Relaxed structures: AlAs

Films of AlAs with (110) faces were cut to different thicknesses. Each has the bulk's composition, and bare surfaces. The in-plane lattice was held at the bulk's, and all atoms relaxed.

AlAs (F-43m), relaxed in TPSS (VASP):
{"group": "F-43m", "cell": {"a": 5.708}, "sites": [["Al", "4a", 0, 0, 0], ["As", "4c", 0.25, 0.25, 0.25]]}

The (110) surface of AlAs (F-43m), 4.0 Å film, relaxed in r2SCAN (VASP):
4
Lattice="5.6765 0 0 0 4.0139 0 0 0 15.0087" pbc="T T F"
As 4.029 0 6.29
Al 3.067 2.007 7.249
Al 0.228 0 7.76
As 1.191 2.007 8.718

The (110) surface of AlAs (F-43m), 4.0 Å film, relaxed in TPSS (VASP):
4
Lattice="5.7079 0 0 0 4.0361 0 0 0 15.0087" pbc="T T F"
As 4.047 0 6.276
Al 3.088 2.018 7.26
Al 0.234 0 7.749
As 1.193 2.018 8.732

The (110) surface of AlAs (F-43m), 8.0 Å film, relaxed in r2SCAN (VASP):
8
Lattice="5.6765 0 0 0 4.0139 0 0 0 19.0262" pbc="T T F"
As 4.27 0 6.275
Al 3.12 2.007 6.99
Al 5.522 0 8.388
As 1.279 2.007 8.559
As 4.117 0 10.468
Al 2.684 2.007 10.639
Al 0.282 0 12.037
As 1.432 2.007 12.751

The (110) surface of AlAs (F-43m), 8.0 Å film, relaxed in TPSS (VASP):
8
Lattice="5.7079 0 0 0 4.0361 0 0 0 19.0262" pbc="T T F"
As 4.293 0 6.25
Al 3.156 2.018 7.015
Al 5.544 0 8.376
As 1.277 2.018 8.565
As 4.131 0 10.461
Al 2.69 2.018 10.65
Al 0.302 0 12.011
As 1.439 2.018 12.776

The (110) surface of AlAs (F-43m), 12.1 Å film, relaxed in r2SCAN (VASP):
12
Lattice="5.6765 0 0 0 4.0139 0 0 0 23.0437" pbc="T T F"
As 4.321 0 6.285
Al 3.164 2.007 6.976
Al 5.564 0 8.41
As 1.311 2.007 8.533
As 4.181 0 10.479
Al 2.747 2.007 10.555
Al 5.585 0 12.489
As 1.342 2.007 12.565
As 4.149 0 14.51
Al 2.726 2.007 14.634
Al 0.326 0 16.068
As 1.482 2.007 16.758

The (110) surface of AlAs (F-43m), 12.1 Å film, relaxed in PBEsol (GPAW):
12
Lattice="5.6849 0 0 0 4.0198 0 0 0 23.0437" pbc="T T F"
As 4.338 0 6.26
Al 3.189 2.01 7.008
Al 5.563 0 8.398
As 1.303 2.01 8.54
As 4.181 0 10.468
Al 2.744 2.01 10.56
Al 5.586 0 12.484
As 1.339 2.01 12.576
As 4.146 0 14.504
Al 2.72 2.01 14.646
Al 0.347 0 16.036
As 1.496 2.01 16.784

The (110) surface of AlAs (F-43m), 12.1 Å film, relaxed in TPSS (VASP):
12
Lattice="5.7079 0 0 0 4.0361 0 0 0 23.0437" pbc="T T F"
As 4.346 0 6.251
Al 3.201 2.018 6.987
Al 5.589 0 8.387
As 1.313 2.018 8.525
As 4.199 0 10.466
Al 2.756 2.018 10.554
Al 5.61 0 12.489
As 1.345 2.018 12.578
As 4.167 0 14.519
Al 2.736 2.018 14.656
Al 0.347 0 16.057
As 1.492 2.018 16.793

The (110) surface of AlAs (F-43m), 16.1 Å film, relaxed in r2SCAN (VASP):
16
Lattice="5.6765 0 0 0 4.0139 0 0 0 27.0612" pbc="T T F"
As 4.344 0 6.291
Al 3.185 2.007 6.976
Al 5.584 0 8.418
As 1.332 2.007 8.532
As 4.206 0 10.491
Al 2.773 2.007 10.547
Al 5.609 0 12.508
As 1.351 2.007 12.544
As 4.189 0 14.517
Al 2.77 2.007 14.553
Al 5.611 0 16.514
As 1.367 2.007 16.57
As 4.17 0 18.529
Al 2.746 2.007 18.643
Al 0.347 0 20.085
As 1.506 2.007 20.77

The (110) surface of AlAs (F-43m), 16.1 Å film, relaxed in TPSS (VASP):
16
Lattice="5.7079 0 0 0 4.0361 0 0 0 27.0612" pbc="T T F"
As 4.372 0 6.244
Al 3.223 2.018 6.973
Al 5.61 0 8.385
As 1.335 2.018 8.509
As 4.225 0 10.469
Al 2.783 2.018 10.533
Al 5.636 0 12.498
As 1.355 2.018 12.542
As 4.209 0 14.519
Al 2.782 2.018 14.563
Al 5.637 0 16.529
As 1.371 2.018 16.593
As 4.189 0 18.552
Al 2.756 2.018 18.676
Al 0.369 0 20.088
As 1.518 2.018 20.817
